Relaxed structures: Ga4Al2N3P3

Hydrostatic pressure was applied to Ga4Al2N3P3. The atoms and the lattice relaxed at each pressure.

Ga4Al2N3P3 (P3m1), at 3 GPa, relaxed in PBEsol (VASP):
{"group": "P3m1", "cell": {"a": 3.469, "c": 17.228}, "sites": [["Al", "1a", 0, 0, 0.3729], ["Al", "1a", 0, 0, 0.9876], ["Ga", "1a", 0, 0, 0.6523], ["Ga", "1c", "2/3", "1/3", 0.179], ["Ga", "1c", "2/3", "1/3", 0.5103], ["Ga", "1c", "2/3", "1/3", 0.7951], ["N", "1a", 0, 0, 0.5391], ["N", "1c", "2/3", "1/3", 0.3978], ["N", "1c", "2/3", "1/3", 0.6817], ["P", "1a", 0, 0, 0.2361], ["P", "1a", 0, 0, 0.8524], ["P", "1c", "2/3", "1/3", 0.0457]]}

Ga4Al2N3P3 (P3m1), at 6 GPa, relaxed in PBEsol (VASP):
{"group": "P3m1", "cell": {"a": 3.44, "c": 17.13}, "sites": [["Al", "1a", 0, 0, 0.3731], ["Al", "1a", 0, 0, 0.9874], ["Ga", "1a", 0, 0, 0.6523], ["Ga", "1c", "2/3", "1/3", 0.1789], ["Ga", "1c", "2/3", "1/3", 0.5104], ["Ga", "1c", "2/3", "1/3", 0.7948], ["N", "1a", 0, 0, 0.539], ["N", "1c", "2/3", "1/3", 0.3976], ["N", "1c", "2/3", "1/3", 0.6813], ["P", "1a", 0, 0, 0.2367], ["P", "1a", 0, 0, 0.8526], ["P", "1c", "2/3", "1/3", 0.046]]}

Ga4Al2N3P3 (P3m1), at 9 GPa, relaxed in PBEsol (VASP):
{"group": "P3m1", "cell": {"a": 3.413, "c": 17.041}, "sites": [["Al", "1a", 0, 0, 0.3733], ["Al", "1a", 0, 0, 0.9872], ["Ga", "1a", 0, 0, 0.6523], ["Ga", "1c", "2/3", "1/3", 0.1788], ["Ga", "1c", "2/3", "1/3", 0.5104], ["Ga", "1c", "2/3", "1/3", 0.7945], ["N", "1a", 0, 0, 0.5388], ["N", "1c", "2/3", "1/3", 0.3975], ["N", "1c", "2/3", "1/3", 0.681], ["P", "1a", 0, 0, 0.2371], ["P", "1a", 0, 0, 0.8528], ["P", "1c", "2/3", "1/3", 0.0463]]}
